Mg8La (I4/mmm)

The starting structure is a calculated one from the Alexandria database (agm003267104).

Our DFT code relaxed the cell in r2SCAN, with our DFT code's soft PAW datasets, plane waves to 500 eV, Gaussian smearing of 0.1 eV. A copy was also relaxed with PBEsol (our DFT code) and the machine-learned potential SevenNet-0.

Computing times, on virtual CPUs of a shared AMD EPYC server
Method | k-points | One run
r2SCAN (our DFT code) | 7×7×7 | 51 s on 1 CPU
r2SCAN (VASP) | 7×7×7 | not given
PBEsol (our DFT code) | 7×7×7 | 36 s on 1 CPU
r2SCAN+SOC (our DFT code) | 7×7×7 | 2.2 min on 2 CPUs
mBEEF (VASP) | 7×7×7 | not given
HSE06 (our DFT code) | 7×7×7 | 1.7 min on 12 CPUs
HSEsol (our DFT code) | 7×7×7 | 31 s on 12 CPUs
SevenNet-0 | n/a | under 1 s on 1 CPU
One run is the wall time to compute the 9-atom cell from scratch, at fixed geometry with those k-points, plus any analysis of its bands, orbitals and charges, which differs between methods.

The density of states is a broadened average over interpolated bands, and can be 20% or more from the value at the Fermi level itself.

data_Mg8La
_symmetry_space_group_name_H-M 'I4/mmm'
_symmetry_Int_Tables_number 139
_cell_length_a 9.63
_cell_length_b 9.63
_cell_length_c 4.824
_cell_angle_alpha 90
_cell_angle_beta 90
_cell_angle_gamma 90
loop_
_atom_site_label
_atom_site_fract_x
_atom_site_fract_y
_atom_site_fract_z
Mg1 0.3243 0.3243 0
Mg2 0 0.3421 0
La1 0 0 0

Formation energy (eV/atom): r2SCAN gives −0.032, PBEsol gives −0.035, SevenNet-0 gives −0.009
Volume per atom (Å³): r2SCAN gives 24.85, PBEsol gives 24.43, SevenNet-0 gives 25.16
Bulk modulus (GPa): PBEsol gives 37, SevenNet-0 gives 37
Density of states at E_F (states/eV per atom): r2SCAN gives 0.39, PBEsol gives 0.42
Highest phonon at Γ (cm⁻¹): PBEsol gives 236, SevenNet-0 gives 211

It has no band gap in r2SCAN, and the states at the Fermi level are mainly Mg p and La d. It has none in HSE06 or HSEsol either.

At 0 K, PBEsol finds no imaginary vibration at the zone centre.